Relaxed structures: YTaO4

One point defect at a time was put into YTaO4: O vacancy (3-fold site); Ta vacancy. The perfect cell has 24 atoms. Its lattice was held, and the atoms relaxed.

A neutral O vacancy (3-fold site) in YTaO4 (C2/c), 24-atom cell, relaxed in PBE (VASP):
23
Lattice="-0.202 -5.537 -3.8693 -0.202 5.537 -3.8693 7.0295 0 -0.0034" pbc="T T T"
O 0.594 -0.339 -6.923
Ta 5.816 1.131 -6.78
O 3.91 -0.379 -6.637
O 5.556 -2.324 -5.215
O 2.044 3.217 -5.172
O 5.957 0.338 -4.995
Ta 4.161 -1.115 -4.858
Y 4.134 4.101 -4.872
Y 0.634 -1.455 -4.838
O 2.319 0.397 -4.649
O 2.751 -2.295 -4.461
O 6.217 3.201 -4.427
O 0.398 -3.229 -3.26
O 4.313 -0.281 -3.058
Y 2.494 -4.082 -2.914
Ta 2.619 1.178 -2.909
Y 6.051 1.435 -2.9
O 0.423 -0.492 -2.738
O 4.606 -3.208 -2.56
O 1.169 2.319 -2.562
O 2.665 0.358 -1.142
Ta 0.801 -1.152 -0.976
O 5.983 0.36 -0.803

A neutral Ta vacancy in YTaO4 (C2/c), 24-atom cell, spin-polarized, relaxed in PBE (VASP):
23
Lattice="-0.202 -5.537 -3.8693 -0.202 5.537 -3.8693 7.0295 0 -0.0034" pbc="T T T"
Ta 5.807 1.11 -6.879
O 3.904 -0.365 -6.594
O 0.397 -0.174 -6.649
O 5.537 -2.348 -5.229
O 2.057 3.078 -5.157
O 5.939 0.337 -5.008
Y 0.626 -1.527 -4.837
Ta 4.141 -1.158 -4.839
Y 4.141 4.131 -4.839
O 2.343 0.337 -4.67
O 6.225 3.078 -4.521
O 2.745 -2.348 -4.449
O 0.348 -3.176 -3.304
O 3.88 2.322 -3.329
O 4.377 -0.365 -3.083
O 0.855 -0.174 -3.025
Y 2.43 -4.133 -2.919
Y 6.054 1.404 -2.889
Ta 2.475 1.11 -2.799
O 4.604 -3.215 -2.479
O 1.106 2.361 -2.501
O 2.842 0.412 -1.079
O 5.844 0.412 -0.86
